Relaxed structures: Al7P2As5

One point defect at a time was put into Al7P2As5: Al vacancy (site 1 of 4); Al-on-As antisite (site 2 of 3); P interstitial. The perfect cell has 70 atoms. Its lattice was held, and the atoms relaxed.

Al7P2As5 (I-4m2), relaxed in HSE06:
{"group": "I-4m2", "cell": {"a": 3.977, "c": 39.317}, "sites": [["Al", "2a", 0, 0, 0], ["Al", "4e", 0, 0, 0.1407], ["Al", "4e", 0, 0, 0.2865], ["Al", "4e", 0, 0, 0.4272], ["As", "2c", 0, 0.5, 0.25], ["As", "4f", 0, 0.5, 0.5364], ["As", "4f", 0, 0.5, 0.6771], ["P", "4f", 0, 0.5, 0.1068]]}

Al7P2As5 (I-4m2), relaxed in PBEsol:
{"group": "I-4m2", "cell": {"a": 3.974, "c": 39.245}, "sites": [["Al", "2a", 0, 0, 0], ["Al", "4e", 0, 0, 0.1407], ["Al", "4e", 0, 0, 0.2865], ["Al", "4e", 0, 0, 0.4272], ["As", "2c", 0, 0.5, 0.25], ["As", "4f", 0, 0.5, 0.5364], ["As", "4f", 0, 0.5, 0.6771], ["P", "4f", 0, 0.5, 0.1068]]}

A neutral Al vacancy (site 1 of 4) in Al7P2As5 (I-4m2), 70-atom cell, spin-polarized, relaxed in HSE06:
69
Lattice="-3.9774 -7.9548 0 7.9548 -3.9774 0 -1.9887 5.9661 19.6585" pbc="T T T"
Al 0.002 -7.953 0.002
Al 3.979 -7.955 0.006
Al 0 -3.977 0.003
Al 3.976 -3.977 0.006
Al -0.002 -0.002 0.002
As -1.989 -7.955 1.432
As 1.991 -7.951 1.44
As -1.985 -3.978 1.441
As 1.985 -3.977 1.441
As 5.964 -3.982 1.44
Al 1.989 -9.944 2.868
Al -1.982 -5.971 2.871
Al 1.992 -5.963 2.88
Al 5.963 -5.969 2.88
Al 1.982 -1.984 2.871
P -3.972 -5.962 4.196
P 0.006 -5.976 4.216
P 3.977 -5.966 4.226
P -0.006 -1.979 4.216
P 3.972 -1.993 4.196
Al 0 -3.977 5.537
Al 0.011 -7.98 5.553
Al 3.97 -7.971 5.557
Al 3.985 -3.961 5.557
Al -0.011 0.025 5.553
As 1.989 -8.033 7.006
As 1.986 -4.009 6.967
As -1.986 -3.946 6.967
As 5.966 -3.899 7.006
As 1.989 0 6.958
Al -2.024 -5.956 8.378
Al 1.981 -6.012 8.408
Al 2.024 -1.999 8.378
Al -1.981 -1.942 8.408
As -0.026 -5.964 9.824
As 3.977 -5.966 9.832
As 0.026 -1.991 9.824
As 4.031 -1.989 9.793
As -0.054 1.989 9.793
Al -4 -3.986 11.242
Al 4 -3.969 11.242
Al -0.015 0.005 11.237
Al 3.993 -0.005 11.237
Al 0 -3.977 11.255
As -1.997 -3.984 12.677
As 1.997 -3.971 12.677
As -1.985 -0.005 12.694
As 1.989 0 12.668
As 5.962 0.005 12.694
Al 1.993 -5.96 14.119
Al -1.993 -1.995 14.119
Al 1.985 -1.986 14.112
Al -1.989 1.989 14.12
Al 1.992 1.986 14.112
P 0.002 -5.963 15.453
P -3.977 -1.989 15.46
P -0.002 -1.992 15.453
P 3.974 -1.987 15.453
P 0.003 1.987 15.453
Al 0 -3.977 16.793
Al -3.979 0.002 16.793
Al 0 -0.001 16.791
Al 3.977 0.001 16.791
Al 0.002 3.975 16.793
As -1.988 -3.978 18.229
As 1.988 -3.977 18.229
As -1.989 0.001 18.225
As 1.989 0 18.227
As -1.988 3.976 18.225

A neutral Al vacancy (site 1 of 4) in Al7P2As5 (I-4m2), 70-atom cell, spin-polarized, relaxed in PBEsol:
69
Lattice="-3.9736 -7.9471 0 7.9471 -3.9736 0 -1.9868 5.9603 19.6223" pbc="T T T"
Al 0.003 -7.943 0.008
Al 3.976 -7.948 0.012
Al 0 -3.974 0.007
Al 3.971 -3.973 0.012
Al -0.003 -0.004 0.008
As -1.987 -7.947 1.438
As 1.99 -7.94 1.447
As -1.982 -3.978 1.448
As 1.982 -3.969 1.448
As 5.957 -3.981 1.447
Al 1.987 -9.934 2.877
Al -1.979 -5.969 2.884
Al 1.993 -5.952 2.891
Al 5.955 -5.969 2.891
Al 1.979 -1.978 2.884
P -3.97 -5.957 4.205
P 0.01 -5.974 4.226
P 3.974 -5.96 4.24
P -0.01 -1.973 4.226
P 3.97 -1.99 4.205
Al 0 -3.974 5.541
Al 0.036 -7.974 5.573
Al 3.937 -7.965 5.575
Al 4.01 -3.956 5.575
Al -0.036 0.027 5.573
As 1.992 -4.013 6.963
As -1.992 -3.935 6.963
As 1.987 0 6.955
As 1.985 -8.141 7.068
As 5.962 -3.779 7.068
Al 1.975 -6.045 8.369
Al -2.068 -5.948 8.383
Al 2.068 -2 8.383
Al -1.975 -1.903 8.369
As 4.159 -1.99 9.695
As -0.186 1.99 9.695
As -0.038 -5.966 9.797
As 3.974 -5.96 9.804
As 0.038 -1.981 9.797
Al -4.002 -4.009 11.187
Al 0 -3.974 11.22
Al 4.002 -3.938 11.187
Al -0.018 0.037 11.185
Al 3.992 -0.037 11.185
As -2.001 -3.984 12.636
As 2.001 -3.964 12.636
As 1.987 0 12.622
As -1.982 -0.005 12.656
As 5.956 0.005 12.656
Al 1.995 -5.953 14.079
Al -1.995 -1.994 14.079
Al 1.977 -1.982 14.073
Al -1.987 1.987 14.083
Al 1.997 1.982 14.073
P 0.005 -5.955 15.417
P -3.974 -1.987 15.425
P -0.005 -1.992 15.417
P 3.967 -1.983 15.415
P 0.007 1.983 15.415
Al 0 -3.974 16.759
Al -3.977 0.004 16.757
Al 0 -0.002 16.754
Al 3.974 0.002 16.754
Al 0.004 3.97 16.757
As -1.985 -3.973 18.197
As 1.985 -3.974 18.197
As -1.988 0.002 18.19
As 1.987 0 18.194
As -1.986 3.971 18.19

A neutral Al vacancy (site 1 of 4) in Al7P2As5 (I-4m2), 70-atom cell, spin-polarized, relaxed in r2SCAN:
69
Lattice="-3.9759 -7.9517 0 7.9517 -3.9759 0 -1.9879 5.9638 19.6505" pbc="T T T"
Al 3.977 -7.952 0.006
Al 0.002 -7.95 0.002
Al 0 -3.976 0.003
Al 3.974 -3.976 0.006
Al -0.002 -0.002 0.002
As -1.988 -7.952 1.43
As 1.99 -7.948 1.438
As -1.984 -3.976 1.439
As 1.984 -3.975 1.439
As 5.962 -3.98 1.438
Al 1.988 -9.94 2.866
Al -1.982 -5.969 2.867
Al 1.99 -5.961 2.877
Al 5.962 -5.967 2.877
Al 1.982 -1.983 2.867
P -3.971 -5.96 4.195
P 0.005 -5.973 4.213
P 3.976 -5.964 4.222
P -0.005 -1.979 4.213
P 3.971 -1.992 4.195
Al 0 -3.976 5.539
Al 0.013 -7.976 5.555
Al 3.966 -7.968 5.559
Al 3.985 -3.96 5.559
Al -0.013 0.025 5.555
As 1.988 -8.023 7.002
As 1.985 -4.004 6.966
As -1.985 -3.948 6.966
As 5.964 -3.904 7.002
As 1.988 0 6.958
Al -2.024 -5.955 8.38
Al 1.982 -6.009 8.402
Al 2.024 -1.996 8.38
Al -1.982 -1.942 8.402
As -0.022 -5.962 9.822
As 3.976 -5.964 9.828
As 0.022 -1.99 9.822
As 4.026 -1.988 9.791
As -0.05 1.988 9.791
Al -3.998 -3.987 11.234
Al 0 -3.976 11.25
Al 3.998 -3.965 11.234
Al -0.015 0.009 11.23
Al 3.991 -0.009 11.23
As -1.996 -3.981 12.671
As 1.996 -3.971 12.671
As -1.984 -0.004 12.686
As 1.988 0 12.663
As 5.96 0.004 12.686
Al 1.993 -5.96 14.11
Al -1.993 -1.992 14.11
Al 1.984 -1.986 14.104
Al -1.988 1.988 14.111
Al 1.992 1.986 14.104
P 0.002 -5.961 15.447
P -0.002 -1.991 15.447
P 3.973 -1.986 15.447
P 0.003 1.986 15.447
P -3.976 -1.988 15.453
Al 0 -3.976 16.789
Al -3.978 0.002 16.789
Al 0 -0.001 16.787
Al 3.976 0.001 16.787
Al 0.002 3.974 16.789
As -1.987 -3.976 18.223
As 1.987 -3.976 18.223
As -1.988 0.001 18.219
As 1.988 0 18.221
As -1.988 3.975 18.219

A neutral Al-on-As antisite (site 2 of 3) in Al7P2As5 (I-4m2), 70-atom cell, spin-polarized, relaxed in HSE06:
70
Lattice="-3.9774 -7.9548 0 7.9548 -3.9774 0 -1.9887 5.9661 19.6585" pbc="T T T"
Al -3.966 -7.948 0.012
Al -0.011 -3.984 0.012
Al 3.977 -3.977 0.021
As -1.943 -7.962 1.414
Al 1.989 -7.955 1.422
As -2.034 -3.97 1.414
As 1.983 -4.03 1.455
As 5.972 -3.925 1.455
Al -1.989 -5.966 2.849
Al 5.96 -5.95 2.856
Al 1.994 -2.004 2.856
Al 1.989 -9.955 3.03
Al 1.989 -5.955 3.03
P 0 -1.989 4.191
P -3.931 -5.987 4.254
P -0.047 -5.945 4.254
P 4.02 -5.947 4.262
P 3.935 -2.008 4.262
Al -0.017 -7.953 5.56
Al 3.994 -7.957 5.56
Al -0.018 -3.955 5.562
Al 3.977 -3.977 5.601
Al 0.018 -0.023 5.562
As 1.989 -7.955 6.965
As -1.991 -3.966 7.003
As 1.971 -3.983 6.992
As 5.983 -3.971 6.992
As 1.991 -0.011 7.003
Al -1.989 -5.966 8.412
Al 1.981 -5.975 8.407
Al -1.99 -1.979 8.422
Al 1.99 -1.998 8.422
Al 5.974 -1.979 8.407
As -0.002 -5.972 9.838
As 3.97 -5.964 9.836
As 0 -1.989 9.844
As 3.985 -1.991 9.836
As 0.002 1.994 9.838
Al -3.974 -3.974 11.263
Al 0.004 -3.981 11.263
Al 3.977 -3.977 11.262
Al -0.004 0.004 11.263
Al 3.974 -0.003 11.263
As -1.983 -3.98 12.685
As 1.991 -3.97 12.688
As -1.991 -0.008 12.688
As 1.983 0.002 12.685
As 5.966 0 12.68
Al 1.998 -5.965 14.099
Al -1.98 -1.997 14.113
Al 1.98 -1.981 14.113
Al -1.998 1.987 14.099
Al 1.989 1.989 14.11
P 0.012 -5.965 15.423
P -3.971 -2.005 15.431
P 3.971 -1.972 15.431
P -0.012 1.987 15.423
P 0 -1.989 15.456
Al -3.977 0 16.725
Al -0.001 -3.992 16.766
Al 0.001 0.015 16.766
Al 4.001 0.016 16.765
Al -0.023 3.961 16.765
As -2.009 -4.028 18.171
As 2.008 -4.023 18.162
As -2.008 0.046 18.162
As 2.009 0.051 18.171
As -1.989 3.977 18.237
Al -2.015 -1.989 19.491
Al 2.015 -1.988 19.491

A neutral Al-on-As antisite (site 2 of 3) in Al7P2As5 (I-4m2), 70-atom cell, spin-polarized, relaxed in PBEsol:
70
Lattice="-3.9736 -7.9471 0 7.9471 -3.9736 0 -1.9868 5.9603 19.6223" pbc="T T T"
Al -3.961 -7.939 0.014
Al -0.012 -3.982 0.014
Al 3.974 -3.974 0.023
As -1.939 -7.955 1.412
Al 1.987 -7.947 1.418
As -2.035 -3.965 1.412
As 1.98 -4.032 1.454
As 5.967 -3.915 1.454
Al -1.987 -5.96 2.844
Al 5.954 -5.942 2.849
Al 1.993 -2.005 2.849
Al 1.986 -9.937 3.023
Al 1.987 -5.957 3.023
P -3.925 -5.983 4.246
P -0.048 -5.938 4.246
P 0 -1.987 4.179
P 4.019 -5.94 4.253
P 3.928 -2.008 4.253
Al -0.019 -7.945 5.545
Al 3.992 -7.949 5.545
Al -0.019 -3.949 5.549
Al 0.019 -0.025 5.549
Al 3.974 -3.974 5.591
As 1.987 -7.947 6.946
As -1.989 -3.961 6.99
As 1.968 -3.981 6.978
As 5.98 -3.967 6.978
As 1.989 -0.013 6.99
Al -1.987 -5.96 8.395
Al 1.978 -5.972 8.389
Al -1.988 -1.976 8.406
Al 1.988 -1.998 8.406
Al 5.969 -1.975 8.389
As -0.002 -5.967 9.82
As 3.964 -5.958 9.817
As 0 -1.987 9.827
As 3.983 -1.989 9.817
As 0.002 1.994 9.82
Al -3.969 -3.969 11.243
Al 0.004 -3.978 11.242
Al 3.974 -3.974 11.242
Al -0.004 0.005 11.242
Al 3.969 -0.004 11.243
As -1.98 -3.976 12.663
As 1.99 -3.965 12.666
As -1.99 -0.009 12.666
As 1.98 0.003 12.663
As 5.96 0 12.657
Al 1.997 -5.959 14.074
Al -1.976 -1.996 14.089
Al 1.976 -1.978 14.089
Al -1.997 1.985 14.074
Al 1.987 1.987 14.087
P 0.013 -5.958 15.395
P -3.966 -2.005 15.402
P 0 -1.987 15.432
P 3.966 -1.968 15.402
P -0.013 1.985 15.395
Al -0.001 -3.99 16.737
Al -3.974 0 16.69
Al 0.001 0.016 16.737
Al 3.999 0.017 16.735
Al -0.026 3.956 16.735
As -2.008 -4.026 18.138
As 2.009 -4.021 18.129
As -2.009 0.047 18.129
As 2.008 0.052 18.138
As -1.987 3.974 18.207
Al -2.009 -1.987 19.459
Al 2.008 -1.987 19.459

A neutral Al-on-As antisite (site 2 of 3) in Al7P2As5 (I-4m2), 70-atom cell, spin-polarized, relaxed in r2SCAN:
70
Lattice="-3.9759 -7.9517 0 7.9517 -3.9759 0 -1.9879 5.9638 19.6505" pbc="T T T"
Al -3.966 -7.945 0.01
Al -0.01 -3.982 0.01
Al 3.976 -3.976 0.018
As -1.946 -7.958 1.414
Al 1.988 -7.952 1.422
As -2.03 -3.97 1.414
As 1.983 -4.024 1.451
As 5.969 -3.928 1.451
Al -1.988 -5.964 2.849
Al 5.958 -5.95 2.854
Al 1.993 -2.002 2.854
Al 1.988 -9.952 3.022
Al 1.988 -5.951 3.022
P 0 -1.988 4.191
P -3.931 -5.985 4.253
P -0.045 -5.943 4.253
P 4.018 -5.945 4.26
P 3.934 -2.007 4.26
Al 3.992 -7.954 5.561
Al -0.017 -7.95 5.561
Al -0.018 -3.954 5.563
Al 3.976 -3.976 5.6
Al 0.018 -0.022 5.563
As 1.988 -7.952 6.965
As -1.99 -3.965 7.002
As 1.971 -3.982 6.992
As 5.981 -3.97 6.992
As 1.99 -0.011 7.002
Al -1.988 -5.964 8.409
Al 1.981 -5.973 8.404
Al -1.989 -1.979 8.419
Al 1.989 -1.997 8.419
Al 5.971 -1.979 8.404
As -0.001 -5.969 9.834
As 3.968 -5.961 9.832
As 0 -1.988 9.84
As 3.983 -1.99 9.832
As 0.001 1.993 9.834
Al -3.972 -3.972 11.257
Al 0.004 -3.979 11.257
Al 3.976 -3.976 11.257
Al -0.004 0.004 11.257
Al 3.972 -0.003 11.257
As -1.983 -3.978 12.678
As 1.991 -3.968 12.68
As -1.991 -0.007 12.68
As 1.983 0.002 12.678
As 5.964 0 12.673
Al 1.997 -5.963 14.091
Al -1.979 -1.996 14.104
Al 1.979 -1.98 14.104
Al -1.997 1.987 14.091
Al 1.988 1.988 14.101
P 0.012 -5.962 15.416
P -3.97 -2.004 15.424
P 0 -1.988 15.449
P 3.97 -1.972 15.424
P -0.012 1.986 15.416
Al -3.976 0 16.721
Al -0.001 -3.991 16.762
Al 0.001 0.015 16.762
Al 3.998 0.016 16.76
Al -0.023 3.96 16.76
As -2.008 -4.024 18.165
As 2.007 -4.02 18.157
As -2.007 0.044 18.157
As 2.008 0.049 18.165
As -1.988 3.976 18.229
Al -2.014 -1.988 19.489
Al 2.014 -1.988 19.489

A neutral P interstitial in Al7P2As5 (I-4m2), 70-atom cell, spin-polarized, relaxed in HSE06:
71
Lattice="-3.9774 -7.9548 0 7.9548 -3.9774 0 -1.9887 5.9661 19.6585" pbc="T T T"
Al -0.046 -3.985 0.008
As 1.846 -7.886 1.268
As -2.034 -7.965 1.413
As 1.963 -4.009 1.418
As 5.904 -4.049 1.359
As -2.033 -4.016 1.467
Al 1.484 -9.96 2.565
Al 1.876 -2.013 2.836
Al -1.755 -6.021 2.875
Al 2.103 -6.006 2.862
Al 5.942 -5.977 2.877
P 3.246 -9.076 3.681
P 0.185 -5.999 4.218
P 4.04 -5.855 4.241
P -0.047 -2.088 4.197
P 3.79 -1.962 4.203
P -3.22 -6.192 4.704
Al 0.055 -7.964 5.551
Al 4.049 -7.845 5.566
Al 0.038 -4.034 5.568
Al 4.007 -3.909 5.551
Al 0.101 -0.25 5.669
As 2.045 -7.972 6.984
As 2.031 -3.983 7
As 6.008 -3.96 6.978
As -1.93 -3.936 7.029
As 2.097 -0.076 7.075
Al -1.961 -5.969 8.408
Al 2.024 -5.981 8.414
Al -1.934 -1.958 8.444
Al 6.029 -1.989 8.423
Al 2.064 -2.043 8.489
As 0.029 -5.97 9.839
As 4.011 -5.969 9.848
As 0.046 -1.98 9.875
As 4.054 -2.017 9.881
As 0.043 1.984 9.856
Al -3.956 -3.979 11.274
Al 0.014 -3.986 11.276
Al 4.005 -4 11.298
Al 0.025 0.004 11.291
Al 4 -0.003 11.271
As -1.976 -3.986 12.704
As 1.999 -3.983 12.704
As -1.968 -0.014 12.717
As 2.01 0.005 12.703
As 5.983 -0.003 12.698
Al 1.983 -5.973 14.125
Al -1.995 -2.003 14.131
Al 1.977 -1.986 14.116
Al -1.993 1.985 14.121
Al 1.988 1.985 14.133
P 3.962 -1.974 15.435
P -0.004 -5.974 15.462
P -3.991 -1.999 15.455
P -0.011 -1.999 15.452
P -0.009 1.979 15.453
Al -4.018 0.015 16.742
Al -0.025 -3.983 16.78
Al -0.027 -0.013 16.775
Al 3.961 -0.006 16.792
Al -0.033 3.964 16.783
As -2.021 -3.994 18.197
As 1.967 -3.98 18.195
As -2.049 0.049 18.158
As 1.958 -0.043 18.201
As -2.012 3.974 18.235
Al -2.113 -1.947 19.531
Al 1.954 -5.944 19.633
Al 1.925 1.949 19.599
Al 1.946 -2.026 19.653

A neutral P interstitial in Al7P2As5 (I-4m2), 70-atom cell, spin-polarized, relaxed in PBEsol:
71
Lattice="-3.9736 -7.9471 0 7.9471 -3.9736 0 -1.9868 5.9603 19.6223" pbc="T T T"
As 1.865 -7.862 1.283
As -2.036 -7.923 1.435
As -1.996 -3.98 1.431
As 1.976 -3.968 1.403
As 5.917 -3.99 1.395
Al 1.599 -9.887 2.658
Al 2.092 -5.959 2.831
Al 1.905 -1.987 2.835
Al -1.821 -5.963 2.891
Al 5.938 -5.956 2.855
P 3.573 -9.106 3.539
P 0.17 -5.99 4.178
P 4.02 -5.816 4.21
P -0.041 -2.128 4.17
P 3.822 -1.941 4.212
P -3.154 -6.332 4.817
Al 0.006 -7.931 5.538
Al 3.991 -7.811 5.492
Al 0.024 -4.061 5.539
Al 3.973 -3.893 5.545
Al 0.048 -0.365 5.709
As 2.018 -7.983 6.937
As -1.978 -3.982 6.959
As 2 -3.994 6.987
As 5.953 -3.992 6.984
As 2.07 -0.119 7.088
Al -1.989 -5.99 8.382
Al 2.008 -6.001 8.382
Al -1.976 -2.007 8.414
Al 6.01 -2 8.395
Al 2.052 -2.078 8.499
As 0.011 -5.976 9.802
As 3.981 -5.986 9.832
As 0.011 -2.003 9.843
As 0.024 1.974 9.836
As 4.051 -2.03 9.87
Al 3.983 -0.008 11.246
Al -3.969 -3.988 11.262
Al 0.002 -3.999 11.251
Al 3.998 -4.013 11.28
Al 0.006 -0.013 11.26
As -1.982 -3.986 12.681
As 1.989 -3.981 12.676
As -1.97 -0.017 12.698
As 1.994 0.002 12.671
As 5.961 -0.002 12.68
Al 1.977 -5.964 14.103
Al -1.989 -2.002 14.11
Al 1.974 -1.984 14.087
Al -1.995 1.984 14.101
Al 1.98 1.982 14.107
P -0.01 -5.956 15.434
P -3.984 -1.986 15.424
P -0.005 -1.989 15.427
P 3.955 -1.965 15.408
P -0.011 1.986 15.429
Al -4.01 0.023 16.716
Al -0.022 -3.967 16.757
Al -0.016 -0.003 16.751
Al 3.96 0.007 16.76
Al -0.023 3.976 16.752
As -2.036 0.061 18.127
As -2.014 -3.961 18.176
As 1.97 -3.96 18.167
As 1.969 -0.015 18.178
As -2.002 4.004 18.191
Al -2.103 -1.919 19.524
Al 1.955 -5.919 19.611
Al 1.957 -2.001 19.62
Al -2.003 2.012 19.604
Al 1.953 1.981 19.58

A neutral P interstitial in Al7P2As5 (I-4m2), 70-atom cell, spin-polarized, relaxed in r2SCAN:
71
Lattice="-3.9759 -7.9517 0 7.9517 -3.9759 0 -1.9879 5.9638 19.6505" pbc="T T T"
Al -0.047 -3.986 0.005
As 1.851 -7.885 1.266
As 5.902 -4.057 1.349
As -2.032 -7.967 1.403
As 1.96 -4.008 1.414
As -2.031 -4.017 1.464
Al 1.468 -9.97 2.542
Al 1.867 -2.013 2.832
Al -1.751 -6.025 2.862
Al 2.097 -6.002 2.859
Al 5.94 -5.978 2.876
P 3.157 -9.087 3.747
P 0.182 -5.997 4.22
P 4.038 -5.866 4.238
P -0.05 -2.075 4.201
P 3.78 -1.967 4.196
P -3.223 -6.168 4.679
Al 4.009 -3.915 5.547
Al 0.064 -7.967 5.553
Al 4.048 -7.856 5.579
Al 0.04 -4.027 5.571
Al 0.11 -0.227 5.667
As 2.045 -7.962 6.999
As 2.035 -3.98 6.998
As 6.01 -3.952 6.972
As -1.923 -3.928 7.037
As 2.103 -0.07 7.074
Al -1.953 -5.962 8.411
Al 2.025 -5.971 8.42
Al 6.026 -1.986 8.425
Al -1.928 -1.949 8.442
Al 2.064 -2.038 8.483
As 0.032 -5.964 9.843
As 4.014 -5.962 9.846
As 0.049 -1.976 9.872
As 4.051 -2.014 9.878
As 0.046 1.984 9.852
Al -3.952 -3.975 11.266
Al 0.015 -3.979 11.273
Al 4.004 -3.995 11.293
Al 0.028 0.006 11.286
Al 4 -0.002 11.268
As -1.974 -3.983 12.697
As 2 -3.981 12.698
As -1.965 -0.013 12.709
As 2.012 0.005 12.697
As 5.984 -0.002 12.691
Al 1.983 -5.971 14.115
Al -1.993 -2.001 14.121
Al 1.979 -1.985 14.108
Al -1.99 1.984 14.111
Al 1.989 1.985 14.123
P -3.988 -1.999 15.447
P -0.01 -2 15.444
P 3.963 -1.975 15.428
P -0.007 1.978 15.445
P -0.003 -5.973 15.454
Al -4.015 0.013 16.737
Al -0.024 -3.983 16.773
Al -0.027 -0.015 16.767
Al 3.96 -0.007 16.785
Al -0.032 3.961 16.776
As -2.019 -3.996 18.187
As 1.967 -3.981 18.187
As -2.046 0.045 18.151
As 1.957 -0.046 18.191
As -2.011 3.969 18.225
Al -2.107 -1.952 19.521
Al 1.955 -5.946 19.619
Al 1.949 -2.028 19.641
Al 1.922 1.944 19.587
